Relaxed structures: TaNb2MoS8

One point defect at a time was put into TaNb2MoS8: S vacancy (site 4 of 4); Nb interstitial. The perfect cell has 48 atoms. Its lattice was held, and the atoms relaxed.

TaNb2MoS8 (P-6m2), spin-polarized, relaxed in r2SCAN+D3(BJ):
{"group": "P-6m2", "cell": {"a": 3.291, "c": 24.508}, "sites": [["Mo", "1c", "1/3", "2/3", 0], ["Nb", "2g", 0, 0, 0.2491], ["S", "2g", 0, 0, 0.0618], ["S", "2g", 0, 0, 0.4362], ["S", "2h", "1/3", "2/3", 0.1849], ["S", "2h", "1/3", "2/3", 0.3132], ["Ta", "1d", "1/3", "2/3", 0.5]]}

TaNb2MoS8 (P-6m2), spin-polarized, relaxed in r2SCAN+rVV10:
{"group": "P-6m2", "cell": {"a": 3.297, "c": 24.659}, "sites": [["Mo", "1c", "1/3", "2/3", 0], ["Nb", "2g", 0, 0, 0.2491], ["S", "2g", 0, 0, 0.0615], ["S", "2g", 0, 0, 0.4365], ["S", "2h", "1/3", "2/3", 0.1852], ["S", "2h", "1/3", "2/3", 0.3129], ["Ta", "1d", "1/3", "2/3", 0.5]]}

A neutral S vacancy (site 4 of 4) in TaNb2MoS8 (P-6m2), 48-atom cell, spin-polarized, relaxed in r2SCAN+D3(BJ):
{"group": "P3m1", "cell": {"a": 6.583, "c": 24.508}, "sites": [["Mo", "1c", "2/3", "1/3", 0.9999], ["Mo", "3d", 0.1667, 0.3333, 0.9999], ["Nb", "1a", 0, 0, 0.2484], ["Nb", "1a", 0, 0, 0.7513], ["Nb", "3d", 0.0003, 0.5001, 0.7511], ["Nb", "3d", 0.5002, 0.0003, 0.2486], ["S", "1a", 0, 0, 0.0617], ["S", "1a", 0, 0, 0.4541], ["S", "1a", 0, 0, 0.9381], ["S", "1c", "2/3", "1/3", 0.1845], ["S", "1c", "2/3", "1/3", 0.3128], ["S", "1c", "2/3", "1/3", 0.6869], ["S", "1c", "2/3", "1/3", 0.8151], ["S", "3d", 0, 0.5, 0.9381], ["S", "3d", 0.1664, 0.3327, 0.3128], ["S", "3d", 0.1664, 0.3328, 0.6869], ["S", "3d", 0.1667, 0.3335, 0.8152], ["S", "3d", 0.1668, 0.3336, 0.1845], ["S", "3d", 0.5, 0, 0.0617], ["S", "3d", 0.5005, 0.0011, 0.433], ["S", "3d", 0.5026, 0.0052, 0.5645], ["Ta", "1c", "2/3", "1/3", 0.4986], ["Ta", "3d", 0.1847, 0.3694, 0.4986]]}

A neutral S vacancy (site 4 of 4) in TaNb2MoS8 (P-6m2), 48-atom cell, spin-polarized, relaxed in rVV10:
{"group": "P3m1", "cell": {"a": 6.666, "c": 24.649}, "sites": [["Mo", "1c", "2/3", "1/3", 0.9999], ["Mo", "3d", 0.1667, 0.3333, 0.9999], ["Nb", "1a", 0, 0, 0.2487], ["Nb", "1a", 0, 0, 0.7508], ["Nb", "3d", 0.0004, 0.5002, 0.7507], ["Nb", "3d", 0.0008, 0.5004, 0.2489], ["S", "1a", 0, 0, 0.0623], ["S", "1a", 0, 0, 0.4541], ["S", "1a", 0, 0, 0.9374], ["S", "1c", "2/3", "1/3", 0.1847], ["S", "1c", "2/3", "1/3", 0.3133], ["S", "1c", "2/3", "1/3", 0.6863], ["S", "1c", "2/3", "1/3", 0.8149], ["S", "3d", 0.1663, 0.3327, 0.3134], ["S", "3d", 0.1664, 0.3329, 0.6862], ["S", "3d", 0.1667, 0.3334, 0.1845], ["S", "3d", 0.1667, 0.3334, 0.8151], ["S", "3d", 0.5, 0, 0.9374], ["S", "3d", 0.5, 0, 0.0623], ["S", "3d", 0.5007, 0.0014, 0.4325], ["S", "3d", 0.5028, 0.0057, 0.5652], ["Ta", "1c", "2/3", "1/3", 0.4986], ["Ta", "3d", 0.1848, 0.3697, 0.4989]]}

A neutral S vacancy (site 4 of 4) in TaNb2MoS8 (P-6m2), 48-atom cell, spin-polarized, relaxed in r2SCAN+rVV10:
{"group": "P3m1", "cell": {"a": 6.594, "c": 24.659}, "sites": [["Mo", "1c", "2/3", "1/3", 0.9999], ["Mo", "3d", 0.1667, 0.3333, 0.9999], ["Nb", "1a", 0, 0, 0.2484], ["Nb", "1a", 0, 0, 0.7513], ["Nb", "3d", 0, 0.5, 0.2486], ["Nb", "3d", 0.5, 0, 0.7511], ["S", "1a", 0, 0, 0.0614], ["S", "1a", 0, 0, 0.4545], ["S", "1a", 0, 0, 0.9384], ["S", "1c", "2/3", "1/3", 0.1849], ["S", "1c", "2/3", "1/3", 0.3125], ["S", "1c", "2/3", "1/3", 0.6872], ["S", "1c", "2/3", "1/3", 0.8148], ["S", "3d", 0, 0.5, 0.9384], ["S", "3d", 0.1664, 0.3327, 0.3124], ["S", "3d", 0.1665, 0.3329, 0.6873], ["S", "3d", 0.1668, 0.3335, 0.8149], ["S", "3d", 0.1668, 0.3336, 0.1848], ["S", "3d", 0.5, 0, 0.0614], ["S", "3d", 0.5006, 0.0011, 0.4332], ["S", "3d", 0.5026, 0.0053, 0.564], ["Ta", "1c", "2/3", "1/3", 0.4985], ["Ta", "3d", 0.1848, 0.3696, 0.4986]]}

A neutral Nb interstitial in TaNb2MoS8 (P-6m2), 48-atom cell, spin-polarized, relaxed in r2SCAN+D3(BJ):
{"group": "P3m1", "cell": {"a": 6.583, "c": 24.508}, "sites": [["Mo", "1b", "1/3", "2/3", 0.0011], ["Mo", "3d", 0.3333, 0.1667, 0.001], ["Nb", "1a", 0, 0, 0.6413], ["Nb", "1c", "2/3", "1/3", 0.2522], ["Nb", "1c", "2/3", "1/3", 0.7548], ["Nb", "3d", 0.167, 0.334, 0.2522], ["Nb", "3d", 0.1681, 0.3361, 0.7503], ["S", "1b", "1/3", "2/3", 0.1879], ["S", "1b", "1/3", "2/3", 0.3165], ["S", "1b", "1/3", "2/3", 0.6865], ["S", "1b", "1/3", "2/3", 0.8143], ["S", "1c", "2/3", "1/3", 0.0629], ["S", "1c", "2/3", "1/3", 0.438], ["S", "1c", "2/3", "1/3", 0.5692], ["S", "1c", "2/3", "1/3", 0.9392], ["S", "3d", 0.1632, 0.3264, 0.5685], ["S", "3d", 0.1666, 0.3332, 0.0629], ["S", "3d", 0.1668, 0.3336, 0.9392], ["S", "3d", 0.1669, 0.3338, 0.442], ["S", "3d", 0.3282, 0.1641, 0.8159], ["S", "3d", 0.333, 0.1665, 0.3164], ["S", "3d", 0.3333, 0.1666, 0.188], ["S", "3d", 0.3557, 0.1779, 0.6875], ["Ta", "1b", "1/3", "2/3", 0.5054], ["Ta", "3d", 0.346, 0.173, 0.5033]]}

A neutral Nb interstitial in TaNb2MoS8 (P-6m2), 48-atom cell, spin-polarized, relaxed in rVV10:
{"group": "P3m1", "cell": {"a": 6.666, "c": 24.649}, "sites": [["Mo", "1b", "1/3", "2/3", 0.0016], ["Mo", "3d", 0.3333, 0.1667, 0.0016], ["Nb", "1a", 0, 0, 0.6416], ["Nb", "1c", "2/3", "1/3", 0.2517], ["Nb", "1c", "2/3", "1/3", 0.7561], ["Nb", "3d", 0.1668, 0.3336, 0.2517], ["Nb", "3d", 0.168, 0.336, 0.7512], ["S", "1b", "1/3", "2/3", 0.1873], ["S", "1b", "1/3", "2/3", 0.3163], ["S", "1b", "1/3", "2/3", 0.6867], ["S", "1b", "1/3", "2/3", 0.8157], ["S", "1c", "2/3", "1/3", 0.0641], ["S", "1c", "2/3", "1/3", 0.4366], ["S", "1c", "2/3", "1/3", 0.5682], ["S", "1c", "2/3", "1/3", 0.9392], ["S", "3d", 0.1635, 0.3269, 0.5682], ["S", "3d", 0.1666, 0.3332, 0.0641], ["S", "3d", 0.1668, 0.3336, 0.9392], ["S", "3d", 0.1673, 0.3346, 0.4401], ["S", "3d", 0.3282, 0.1641, 0.8175], ["S", "3d", 0.3331, 0.1666, 0.3162], ["S", "3d", 0.3333, 0.1666, 0.1874], ["S", "3d", 0.3565, 0.1783, 0.6877], ["Ta", "1b", "1/3", "2/3", 0.5042], ["Ta", "3d", 0.3432, 0.1716, 0.5022]]}
